Relaxed structures: CoNbGe2

Films of CoNbGe2 with (100) faces were cut to different thicknesses. Each has the bulk's composition, and bare surfaces. Indices refer to the conventional cell of the ordered crystal (P4/nmm). The in-plane lattice was held at the bulk's, and all atoms relaxed.

The (100) surface of CoNbGe2 (P4/nmm), 3.7 Å film, relaxed in r2SCAN:
8
Lattice="3.6847 0 0 0 8.6552 0 0 0 14.8379" pbc="T T F"
Ge 0 0.146 5.702
Nb 1.842 1.881 6.78
Co 1.842 7.922 6.851
Ge 1.842 5.074 6.991
Ge 0 3.581 7.847
Co 0 0.733 7.987
Nb 0 6.774 8.057
Ge 1.842 8.509 9.135

The (100) surface of CoNbGe2 (P4/nmm), 3.7 Å film, relaxed in PBEsol:
8
Lattice="3.6757 0 0 0 8.5437 0 0 0 14.8379" pbc="T T F"
Ge 0 0.128 5.706
Nb 1.838 1.876 6.749
Co 1.838 7.777 6.863
Ge 1.838 5.033 6.968
Ge 0 3.511 7.87
Co 0 0.766 7.975
Nb 0 6.668 8.089
Ge 1.838 8.416 9.132

The (100) surface of CoNbGe2 (P4/nmm), 5.5 Å film, relaxed in r2SCAN:
12
Lattice="3.6847 0 0 0 8.6552 0 0 0 16.6757" pbc="T T F"
Ge 0 1.365 6.362
Ge 1.842 4.42 6.449
Co 1.842 8.644 6.572
Nb 0 6.481 6.706
Co 0 0.072 8.338
Nb 1.842 2.126 8.338
Ge 0 4.279 8.338
Ge 1.842 7.18 8.338
Nb 0 6.481 9.969
Co 1.842 8.644 10.104
Ge 1.842 4.42 10.227
Ge 0 1.365 10.313

The (100) surface of CoNbGe2 (P4/nmm), 5.5 Å film, relaxed in PBEsol:
12
Lattice="3.6757 0 0 0 8.5437 0 0 0 16.6757" pbc="T T F"
Ge 0 1.381 6.362
Ge 1.838 4.346 6.448
Co 1.838 8.528 6.583
Nb 0 6.416 6.698
Co 0 0.07 8.338
Nb 1.838 2.081 8.338
Ge 0 4.224 8.338
Ge 1.838 7.046 8.338
Nb 0 6.416 9.977
Co 1.838 8.528 10.093
Ge 1.838 4.346 10.228
Ge 0 1.381 10.313

The (100) surface of CoNbGe2 (P4/nmm), 7.4 Å film, relaxed in r2SCAN:
16
Lattice="3.6847 0 0 0 8.6552 0 0 0 18.5136" pbc="T T F"
Ge 0 1.099 6.339
Ge 1.842 4.45 6.411
Co 1.842 8.449 6.644
Nb 0 6.64 6.718
Nb 1.842 2.244 8.05
Ge 0 4.355 8.225
Co 0 8.57 8.366
Ge 1.842 7.079 8.562
Ge 0 1.576 9.952
Co 1.842 0.085 10.148
Ge 1.842 4.301 10.289
Nb 0 6.412 10.463
Nb 1.842 2.016 11.795
Co 0 0.206 11.869
Ge 0 4.205 12.102
Ge 1.842 7.556 12.174

The (100) surface of CoNbGe2 (P4/nmm), 7.4 Å film, relaxed in PBEsol:
16
Lattice="3.6757 0 0 0 8.5437 0 0 0 18.5136" pbc="T T F"
Ge 0 1.131 6.334
Ge 1.838 4.386 6.411
Co 1.838 8.366 6.648
Nb 0 6.548 6.723
Nb 1.838 2.191 8.09
Ge 0 4.295 8.24
Co 0 8.485 8.364
Ge 1.838 6.96 8.541
Ge 0 1.584 9.972
Co 1.838 0.059 10.15
Ge 1.838 4.249 10.273
Nb 0 6.353 10.423
Nb 1.838 1.996 11.79
Co 0 0.178 11.865
Ge 0 4.158 12.102
Ge 1.838 7.412 12.18

The (100) surface of CoNbGe2 (P4/nmm), 9.2 Å film, relaxed in r2SCAN:
20
Lattice="3.6847 0 0 0 8.6552 0 0 0 20.3514" pbc="T T F"
Ge 0 1.158 6.327
Ge 1.842 4.473 6.39
Co 1.842 8.501 6.63
Nb 0 6.658 6.715
Nb 1.842 2.22 8.089
Ge 0 4.321 8.186
Co 0 0.046 8.394
Ge 1.842 7.211 8.524
Co 1.842 0.164 10.176
Ge 0 1.579 10.176
Ge 1.842 4.235 10.176
Nb 0 6.286 10.176
Ge 1.842 7.211 11.827
Co 0 0.046 11.958
Ge 0 4.321 12.166
Nb 1.842 2.22 12.262
Nb 0 6.658 13.636
Co 1.842 8.501 13.722
Ge 0 1.158 14.024
Ge 1.842 4.473 13.962

The (100) surface of CoNbGe2 (P4/nmm), 9.2 Å film, relaxed in PBEsol:
20
Lattice="3.6757 0 0 0 8.5437 0 0 0 20.3514" pbc="T T F"
Ge 0 1.211 6.346
Ge 1.838 4.403 6.395
Co 1.838 8.42 6.633
Nb 0 6.555 6.72
Nb 1.838 2.165 8.172
Ge 0 4.259 8.199
Co 0 0.039 8.394
Ge 1.838 7.073 8.496
Co 1.838 0.121 10.176
Ge 0 1.581 10.176
Ge 1.838 4.197 10.176
Nb 0 6.245 10.176
Ge 1.838 7.073 11.855
Co 0 0.039 11.958
Nb 1.838 2.165 12.179
Ge 0 4.259 12.153
Nb 0 6.555 13.631
Co 1.838 8.42 13.718
Ge 0 1.211 14.005
Ge 1.838 4.403 13.956
